Relaxed structures: FeNi6Ge

A uniaxial stress strained FeNi6Ge along [001]. Positive strain is tensile. Indices refer to the conventional cell of the ordered crystal (P4/mmm). The atoms and the rest of the lattice relaxed, so that the only stress is the imposed one.

FeNi6Ge (P4/mmm), -0.8% uniaxial strain along [001], spin-polarized, relaxed in PBEsol (VASP):
{"group": "P4/mmm", "cell": {"a": 3.524, "c": 6.943}, "sites": [["Fe", "1a", 0, 0, 0], ["Ge", "1b", 0, 0, 0.5], ["Ni", "1c", 0.5, 0.5, 0], ["Ni", "1d", 0.5, 0.5, 0.5], ["Ni", "4i", 0, 0.5, 0.2458]]}

FeNi6Ge (P4/mmm), +0.8% uniaxial strain along [001], spin-polarized, relaxed in PBEsol (VASP):
{"group": "P4/mmm", "cell": {"a": 3.504, "c": 7.055}, "sites": [["Fe", "1a", 0, 0, 0], ["Ge", "1b", 0, 0, 0.5], ["Ni", "1c", 0.5, 0.5, 0], ["Ni", "1d", 0.5, 0.5, 0.5], ["Ni", "4i", 0, 0.5, 0.2456]]}

FeNi6Ge (P4/mmm), +1.6% uniaxial strain along [001], spin-polarized, relaxed in PBEsol (VASP):
{"group": "P4/mmm", "cell": {"a": 3.494, "c": 7.111}, "sites": [["Fe", "1a", 0, 0, 0], ["Ge", "1b", 0, 0, 0.5], ["Ni", "1c", 0.5, 0.5, 0], ["Ni", "1d", 0.5, 0.5, 0.5], ["Ni", "4i", 0, 0.5, 0.2455]]}

FeNi6Ge (P4/mmm), +1.6% uniaxial strain along [001], other dimensions held, spin-polarized, relaxed in PBEsol (VASP):
{"group": "P4/mmm", "cell": {"a": 3.514, "c": 7.111}, "sites": [["Fe", "1a", 0, 0, 0], ["Ge", "1b", 0, 0, 0.5], ["Ni", "1c", 0.5, 0.5, 0], ["Ni", "1d", 0.5, 0.5, 0.5], ["Ni", "4i", 0, 0.5, 0.2455]]}
